Crystal record: Zn2ScAl3O8 (R-3m)

Zn2ScAl3O8 was derived from Zn2InAl3O8 (R-3m; itself made from ZnAl2O4 by substitution) by replacing In by Sc.

Structure relaxed by PBEsol in the program VASP. Also run on that structure: the hybrid HSE06 (VASP). Relaxed separately: the machine-learned potential SevenNet-0.

Computing times, on virtual CPUs of a shared server
Method | k-points | One run
PBEsol (VASP) | 6×6×6 | 6.1 min on 2 CPUs
mBJ (VASP) | 6×6×6 | 12 min on 2 CPUs
HSE06 (VASP) | 3×3×3 | 16 min on 6 CPUs
SevenNet-0 | n/a | under 1 s on 1 CPU
One run is the wall time to compute the 14-atom cell from scratch, at fixed geometry with those k-points, plus any analysis of its bands, orbitals and charges, which differs between methods.

In PBEsol, the valence edge lies off the points of symmetry and was only roughly located, which at times puts the hole mass 10% or more off.

The crystal is trigonal (R-3m). Its primitive cell in extended XYZ format, in Å:
14
Lattice="1.6668 4.8724 -2.887 -3.3336 4.8724 0 1.6668 4.8724 2.887" pbc="T T T"
O 0.766 5.92 -1.326
O 0 10.773 0
O -0.766 8.698 -1.326
O 1.531 8.698 0
O 0.766 5.92 1.326
O -1.531 5.92 0
O -0.766 8.698 1.326
O 0 3.844 0
Al -0.833 4.872 -1.443
Al 1.667 4.872 0
Al -0.833 4.872 1.443
Zn 0 1.822 0
Zn 0 12.795 0
Sc 0 7.309 0

At 0 K, SevenNet-0 finds no imaginary vibration at the zone centre.

Property | Method and value
Band gap (eV) | PBEsol gives 3.54, HSE06 gives 5.44
Formation energy (eV/atom) | PBEsol gives −2.769, SevenNet-0 gives −2.700
Volume per atom (Å³) | PBEsol gives 10.05, SevenNet-0 gives 10.34
Bulk modulus (GPa) | SevenNet-0 gives 172
Harmonic-mean electron mass (m_e) | PBEsol gives 0.351
Harmonic-mean hole mass (m_e) | PBEsol gives 1.31

In PBEsol the gap is nearly direct; the valence edge is mainly O p; the conduction edge is mainly O s and Zn s. mBJ in the program VASP disagrees on the harmonic-mean electron mass, giving 0.475 m_e.